Magnetic moments of MgLa4V3O12 (P-1)

The starting structure is that of MgLa4Ti3O12 (P-1), with Ti replaced by V.

VASP relaxed the atoms and the lattice in PBE+U, with PBE PAW potentials (O, Mg, V_pv, La), a 520 eV cutoff, Gaussian smearing of 0.05 eV, U = 3.25 eV on V d and 4×4×3 k-points along the computed cell's own vectors. r2SCAN was run once at that geometry, with no U, from the same starting spins. The spins are collinear and spin–orbit coupling is left out, so no moment has an orbital part. An atom's moment is the part within a sphere round it, so the atoms' moments needn't add up to the cell's. In a test, such moments on V to Ni lay typically 0.2 to 0.4 μB from measured ordered moments. In a test, a search of spin orders like the one below ended with antiparallel spins for three in four known antiferromagnets, and with parallel ones for seven in eight ferromagnets.

Computing times, on virtual CPUs of a shared Intel Xeon server
Method | k-points | Work | Runs | Total CPU time
PBE+U (VASP) | 4×4×3 | 1 cell of 20 atoms, relaxed | 9 | 13 h
r2SCAN (VASP) | 4×4×3 | 1 cell of 20 atoms, fixed geometry | 1 | 84 min
A total includes any relaxation, mostly from another method's geometry, and further runs for band edges, spin states, other properties or references, whose cells and meshes can differ.

The PBE+U formation energy is against the pure elements, each relaxed by the same method but with no U on V. It includes the fitted corrections of Wang et al. (2021) that the Materials Project uses: −0.687 eV for each O and −1.700 eV for each V. In a test on known compounds, such values lay typically 0.05 eV per atom from measured enthalpies, and over 0.18 in one case of ten. It doesn't show whether the crystal is stable against other compounds.

Net spin moment of the 20-atom cell: PBE+U gives 3.00 μB, r2SCAN gives 2.96 μB
Formation energy: PBE+U gives −3.335 eV/atom
Volume: PBE+U gives 12.52 Å³ per atom

In PBE+U the state given has antiparallel spins that don't cancel, and a gap at the computed k-points. Its spins started with sizes of 3 μB on V. The crystal was first relaxed from a start with parallel spins, and two other patterns of signs were then tried at that geometry. The lower lay 1 meV per atom of V below the first state, so it was relaxed in its turn and is the one given. The first had parallel spins, with a net moment of 5.00 μB for this cell. So small a difference leaves the true order open. The relaxation kept the symmetry of the atoms and their starting spins. Any distortions of under 0.02 Å were then averaged out.

The crystal is triclinic (P-1). Its 20-atom cell in fractional coordinates:
a, b, c = 5.579, 5.627, 7.979 Å; α, β, γ = 89.99°, 89.84°, 89.36°
O 0.0869 0.5207 0.7434
O 0.2051 0.7881 0.0445
O 0.2057 0.7834 0.4549
O 0.2873 0.292 0.0473
O 0.2723 0.3004 0.4595
O 0.4202 0.0233 0.7535
O 0.5798 0.9767 0.2465
O 0.7277 0.6996 0.5405
O 0.7127 0.708 0.9527
O 0.7943 0.2166 0.5451
O 0.7949 0.2119 0.9555
O 0.9131 0.4793 0.2566
Mg 0.5 0 0.5
V 0 0.5 0
V 0 0.5 0.5
V 0.5 0 0
La 0.0009 0.0365 0.2522
La 0.4882 0.5442 0.2503
La 0.5118 0.4558 0.7497
La 0.9991 0.9635 0.7478

Spin moments in μB, in the same order of atoms:
PBE+U: 0.00 0.00 0.00 −0.01 0.03 0.00 0.00 0.03 −0.01 0.00 0.00 0.00 0.00 1.86 −0.97 1.85 0.01 0.01 0.01 0.01
r2SCAN: 0.00 0.00 −0.01 −0.01 0.04 0.00 0.00 0.04 −0.01 −0.01 0.00 0.00 0.00 1.80 −0.93 1.78 0.01 0.01 0.01 0.01